Computed properties of Ru4Ir3 (R-3m)

This crystal was built from Ru4Co3 (R-3m; itself made from Ru by substitution) by replacing Co by Ir.

Our DFT code relaxed the cell in PBEsol, with our DFT code's soft PAW datasets, plane waves to 420 eV, Gaussian smearing of 0.1 eV. A copy was also relaxed with the machine-learned potential PET-OMat-S.

Computing times, on virtual CPUs of a shared Intel Xeon (Granite Rapids) server
Method | k-points | One run
PBEsol (our DFT code) | 17×17×17 | 1.7 min on 4 CPUs
r2SCAN (VASP) | 17×17×17 | not given
PET-OMat-S | n/a | under 1 s on 1 CPU
One run is the wall time to compute the 7-atom cell from scratch, at fixed geometry with those k-points, plus any analysis of its bands, orbitals and charges, which differs between methods.

The density of states is a broadened average over interpolated bands, and can be 20% or more from the value at the Fermi level itself.

{"space_group": "R-3m (No. 166, hexagonal axes)", "abc_angstrom": [2.681, 2.681, 46.031], "angles": [90, 90, 120], "sites": [["Ir", "6c", 0, 0, 0.4285], ["Ir", "3a", 0, 0, 0], ["Ru", "6c", 0, 0, 0.1436], ["Ru", "6c", 0, 0, 0.2857]]}

At 0 K, PET-OMat-S finds no imaginary vibration at the zone centre.

Property | Method and value
Formation energy (eV/atom) | PBEsol gives 0.005, PET-OMat-S gives 0.009
Volume per atom (Å³) | PBEsol gives 13.65, PET-OMat-S gives 14.10
Bulk modulus (GPa) | PET-OMat-S gives 313
Density of states at E_F (states/eV per atom) | PBEsol gives 0.91

It has no band gap in PBEsol, and the states at the Fermi level are mainly Ru d and Ir d.